Relaxed structures: ZrSSe

Biaxial strain was applied to a sheet of ZrSSe in its plane. Positive strain is tensile. Only the atoms relaxed in the strained cells.

A sheet of ZrSSe, +0.5% biaxial strain in its plane, relaxed in PBEsol (VASP):
3
Lattice="3.705 0 0 -1.8525 3.2086 0 0 0 16.0538" pbc="T T F"
S 0 0 6.524
Zr 1.853 1.07 7.905
Se 0 2.139 9.532

A sheet of ZrSSe, +1% biaxial strain in its plane, relaxed in PBEsol (VASP):
3
Lattice="3.7235 0 0 -1.8617 3.2246 0 0 0 16.0538" pbc="T T F"
S 0 0 6.533
Zr 1.862 1.075 7.904
Se 0 2.15 9.523

A sheet of ZrSSe, +2% biaxial strain in its plane, relaxed in PBEsol (VASP):
3
Lattice="3.7603 0 0 -1.8802 3.2565 0 0 0 16.0538" pbc="T T F"
S 0 0 6.551
Zr 1.88 1.086 7.903
Se 0 2.171 9.506
